LaAgSeTe (R-3m)

The starting structure is a calculated one from the Alexandria database (agm005203511).

How was it computed?
Our DFT code relaxed the cell in r2SCAN, with our DFT code's soft PAW datasets, plane waves to 500 eV, Gaussian smearing of 0.1 eV. A copy was also relaxed with the hybrid HSE06 (our DFT code), PBEsol (our DFT code) and r2SCAN+SOC (our DFT code).

Computing times, on virtual CPUs of a shared AMD EPYC server
Method | k-points | One run
r2SCAN (our DFT code) | 9×9×9 | 2.8 min on 1 CPU
r2SCAN (VASP) | 9×9×9 | not given
PBEsol (our DFT code) | 9×9×9 | 85 s on 1 CPU
mBEEF (VASP) | 9×9×9 | not given
r2SCAN+SOC (our DFT code) | 9×9×9 | 82 s on 4 CPUs
r2SCANh (our DFT code) | 4×4×4 | 55 s on 4 CPUs
HSE06 (our DFT code) | 9×9×9 | 59 s on 16 CPUs
One run is the wall time to compute the 8-atom cell from scratch, at fixed geometry with those k-points, plus any analysis of its bands, orbitals and charges, which differs between methods. Semilocal runs correct the energies, forces and stresses of r2SCANh (our DFT code) for a coarse k-mesh, and a single run's time leaves them out.

Where are the atoms?
The crystal is trigonal (R-3m). Its primitive cell in extended XYZ format, in Å:
8
Lattice="-2.4024 4.1611 0 2.4024 4.1611 0 -2.4024 -1.387 -11.9063" pbc="T T T"
Se 0 2.774 -1.087
Se -2.402 4.161 -10.819
Ag 0 2.774 -4.958
Ag -2.402 4.161 -6.948
Te 0 2.774 -7.851
Te -2.402 4.161 -4.055
La -2.402 1.387 -9.899
La 0 5.548 -2.008

La has 4 Se at 2.92 to 3.09 and 3 Te at 3.45 Å; Ag has 4 Te at 2.89 to 2.92 Å.

What is known of its stability?
At 0 K, r2SCAN finds no imaginary vibration at the zone centre.

What does the calculation predict?
Property | r2SCAN | HSE06 | PBEsol | r2SCAN+SOC
Band gap (eV) | 1.79 | 2.21 | 1.16 | 1.65
Formation energy (eV/atom) | −1.386 | −1.401 | −1.157 | −1.381
Volume per atom (Å³) | 29.76 | 29.72 | 28.19 | 29.75
Harmonic-mean electron mass (m_e) | 0.665 | 0.588 | 0.354 | 0.678
Harmonic-mean hole mass (m_e) | 0.76 | 0.67 | 0.65 | 0.55
Highest TO phonon at Γ (cm⁻¹) | 174 | n/a | 177 | n/a

In r2SCAN the gap is indirect; the valence edge is mainly Te p and Se p.